Crystal record: Fe6Pd7In13 (R-3)

The starting structure is that of PdAl (R-3), with the Pd on one of its sites replaced by Fe, and Al replaced by In.

VASP relaxed the atoms and the lattice in PBE, with PBE PAW potentials (Fe_pv, Pd, In_d), a 520 eV cutoff, Gaussian smearing of 0.1 eV and 5×5×5 k-points along the computed cell's own vectors. The spins are collinear and spin–orbit coupling is left out, so no moment has an orbital part. An atom's moment is the part within a sphere round it, so the atoms' moments needn't add up to the cell's. In a test, such moments on V to Ni lay typically 0.2 to 0.4 μB from measured ordered moments. In a test, a search of spin orders like the one below ended with antiparallel spins for three in four known antiferromagnets, and with parallel ones for seven in eight ferromagnets.

Computing times, on virtual CPUs of a shared server
Method | k-points | Work | Runs | Total CPU time
PBE (VASP) | 5×5×5 | 1 cell of 26 atoms, relaxed | 4 | 13 h
A total includes any relaxation, mostly from another method's geometry, and further runs for band edges, spin states, other properties or references, whose cells and meshes can differ.

A machine-learned potential finds that the relaxed structure, once disturbed, distorts and gains about 11 meV per atom or more. The PBE formation energy is against the pure elements, each relaxed by the same method, and has no fitted corrections. In a test on known compounds, such values lay typically 0.05 eV per atom from measured enthalpies, and over 0.18 in one case of ten. It doesn't show whether the crystal is stable against other compounds.

Property | Method and value
Net spin moment of the 26-atom cell | PBE gives 13.45 μB
Formation energy | PBE gives −0.065 eV/atom
Volume | PBE gives 17.89 Å³ per atom

In PBE the state given has parallel spins, and no gap or one of under 0.1 eV. Its spins started with sizes of 3 μB on Fe. The crystal was first relaxed from a start with parallel spins, and two other patterns of signs were then tried at that geometry. The first state is the one given. The nearest other had antiparallel spins that don't cancel, with a net moment of 9.01 μB for this cell, and lay 50 meV per atom of Fe above it. An order that wasn't tried may lie lower. The relaxation kept the symmetry of the atoms and their starting spins. Any distortions of under 0.02 Å were then averaged out.

The crystal is trigonal (R-3). Its 26-atom cell in POSCAR format:
Fe6Pd7In13
1.0
0 0 5.6744
8.4244 4.8639 1.8915
-8.4244 4.8639 1.8915
Fe Pd In
6 7 13
Direct
0.7895 0.7671 0.7172
0.2105 0.2329 0.2828
0.4933 0.7172 0.9501
0.4433 0.0499 0.7671
0.5567 0.9501 0.2329
0.5067 0.2828 0.0499
0.2573 0.3911 0.8439
0.3516 0.5472 0.3911
0.6484 0.4528 0.6089
0.7427 0.6089 0.1561
0.1012 0.1561 0.5472
0.8988 0.8439 0.4528
0 0 0
0.0326 0.2932 0.0445
0.5913 0.1512 0.5519
0.7425 0.4007 0.8488
0.4087 0.8488 0.4481
0.2575 0.5993 0.1512
0.077 0.9555 0.2488
0.6742 0.2488 0.2932
0.8568 0.5519 0.4007
0.923 0.0445 0.7512
0.1432 0.4481 0.5993
0.3258 0.7512 0.7068
0.5 0 0
0.9674 0.7068 0.9555

Spin moments in μB, in the same order of atoms:
PBE: 2.44 2.44 2.44 2.44 2.44 2.44 −0.04 −0.04 −0.04 −0.04 −0.04 −0.04 −0.01 −0.06 −0.04 −0.04 −0.04 −0.04 −0.06 −0.06 −0.04 −0.06 −0.04 −0.06 −0.11 −0.06